Relaxed structures: MgCd2S3

In MgCd2S3, one Cd atom in 12 (site 4 of 4) was replaced by Al or Ga. All runs used one cell of 36 atoms, in which the atoms and the lattice relaxed.

MgCd2S3 (P3m1), relaxed in r2SCAN (VASP):
{"group": "P3m1", "cell": {"a": 4.118, "c": 20.021}, "sites": [["Cd", "1a", 0, 0, 0.1739], ["Cd", "1a", 0, 0, 0.8315], ["Cd", "1b", "1/3", "2/3", 0.0025], ["Cd", "1b", "1/3", "2/3", 0.6605], ["Mg", "1a", 0, 0, 0.4944], ["Mg", "1b", "1/3", "2/3", 0.3368], ["S", "1a", 0, 0, 0.3015], ["S", "1a", 0, 0, 0.6167], ["S", "1a", 0, 0, 0.959], ["S", "1b", "1/3", "2/3", 0.1301], ["S", "1b", "1/3", "2/3", 0.4589], ["S", "1b", "1/3", "2/3", 0.788]]}

MgCd2S3 (P3m1), relaxed in PBEsol (GPAW):
{"group": "P3m1", "cell": {"a": 4.089, "c": 19.827}, "sites": [["Cd", "1a", 0, 0, 0.1681], ["Cd", "1a", 0, 0, 0.8277], ["Cd", "1b", "1/3", "2/3", 0.3381], ["Cd", "1b", "1/3", "2/3", 0.9981], ["Mg", "1a", 0, 0, 0.5047], ["Mg", "1b", "1/3", "2/3", 0.6644], ["S", "1a", 0, 0, 0.0408], ["S", "1a", 0, 0, 0.381], ["S", "1a", 0, 0, 0.7004], ["S", "1b", "1/3", "2/3", 0.2108], ["S", "1b", "1/3", "2/3", 0.541], ["S", "1b", "1/3", "2/3", 0.8708]]}

Al substituting for Cd (site 4 of 4) in MgCd2S3 (P3m1), 1 in 12, relaxed in r2SCAN (VASP):
{"group": "P31m", "cell": {"a": 7.123, "c": 19.961}, "sites": [["Al", "1a", 0, 0, 0.6586], ["Cd", "1a", 0, 0, 0.0063], ["Cd", "2b", "1/3", "2/3", 0.0007], ["Cd", "2b", "1/3", "2/3", 0.6605], ["Cd", "3c", 0, 0.3299, 0.8303], ["Cd", "3c", 0, 0.3371, 0.1745], ["Mg", "1a", 0, 0, 0.3341], ["Mg", "2b", "1/3", "2/3", 0.3392], ["Mg", "3c", 0, 0.3274, 0.4943], ["S", "1a", 0, 0, 0.1339], ["S", "1a", 0, 0, 0.457], ["S", "1a", 0, 0, 0.7726], ["S", "2b", "1/3", "2/3", 0.1294], ["S", "2b", "1/3", "2/3", 0.4637], ["S", "2b", "1/3", "2/3", 0.7867], ["S", "3c", 0, 0.3018, 0.6193], ["S", "3c", 0, 0.3289, 0.9571], ["S", "3c", 0, 0.3361, 0.3041]]}

Al substituting for Cd (site 4 of 4) in MgCd2S3 (P3m1), 1 in 12, relaxed in PBEsol (GPAW):
{"group": "P31m", "cell": {"a": 7.079, "c": 19.761}, "sites": [["Al", "1a", 0, 0, 0.6606], ["Cd", "1a", 0, 0, 0.0052], ["Cd", "2b", "1/3", "2/3", 0.0004], ["Cd", "2b", "1/3", "2/3", 0.6617], ["Cd", "3c", 0, 0.3312, 0.8309], ["Cd", "3c", 0, 0.3366, 0.1728], ["Mg", "1a", 0, 0, 0.3325], ["Mg", "2b", "1/3", "2/3", 0.3376], ["Mg", "3c", 0, 0.3279, 0.4948], ["S", "1a", 0, 0, 0.1327], ["S", "1a", 0, 0, 0.4569], ["S", "1a", 0, 0, 0.7765], ["S", "2b", "1/3", "2/3", 0.1288], ["S", "2b", "1/3", "2/3", 0.4632], ["S", "2b", "1/3", "2/3", 0.7881], ["S", "3c", 0, 0.3057, 0.6212], ["S", "3c", 0, 0.3296, 0.9577], ["S", "3c", 0, 0.336, 0.3018]]}

Ga substituting for Cd (site 4 of 4) in MgCd2S3 (P3m1), 1 in 12, relaxed in r2SCAN (VASP):
{"group": "P31m", "cell": {"a": 7.13, "c": 19.962}, "sites": [["Cd", "1a", 0, 0, 0.005], ["Cd", "2b", "1/3", "2/3", 0.0013], ["Cd", "2b", "1/3", "2/3", 0.6603], ["Cd", "3c", 0, 0.3306, 0.8305], ["Cd", "3c", 0, 0.3357, 0.1743], ["Ga", "1a", 0, 0, 0.659], ["Mg", "1a", 0, 0, 0.335], ["Mg", "2b", "1/3", "2/3", 0.3383], ["Mg", "3c", 0, 0.3292, 0.4943], ["S", "1a", 0, 0, 0.1327], ["S", "1a", 0, 0, 0.458], ["S", "1a", 0, 0, 0.776], ["S", "2b", "1/3", "2/3", 0.1299], ["S", "2b", "1/3", "2/3", 0.4623], ["S", "2b", "1/3", "2/3", 0.7869], ["S", "3c", 0, 0.3097, 0.6192], ["S", "3c", 0, 0.3304, 0.9576], ["S", "3c", 0, 0.335, 0.3036]]}

Ga substituting for Cd (site 4 of 4) in MgCd2S3 (P3m1), 1 in 12, relaxed in PBEsol (GPAW):
{"group": "P31m", "cell": {"a": 7.087, "c": 19.768}, "sites": [["Cd", "1a", 0, 0, 0.0038], ["Cd", "2b", "1/3", "2/3", 0.001], ["Cd", "2b", "1/3", "2/3", 0.6616], ["Cd", "3c", 0, 0.3319, 0.8312], ["Cd", "3c", 0, 0.3352, 0.1726], ["Ga", "1a", 0, 0, 0.6609], ["Mg", "1a", 0, 0, 0.3339], ["Mg", "2b", "1/3", "2/3", 0.3366], ["Mg", "3c", 0, 0.3301, 0.4948], ["S", "1a", 0, 0, 0.1314], ["S", "1a", 0, 0, 0.4582], ["S", "1a", 0, 0, 0.7803], ["S", "2b", "1/3", "2/3", 0.1292], ["S", "2b", "1/3", "2/3", 0.4616], ["S", "2b", "1/3", "2/3", 0.7883], ["S", "3c", 0, 0.3148, 0.6209], ["S", "3c", 0, 0.331, 0.9582], ["S", "3c", 0, 0.3348, 0.3012]]}
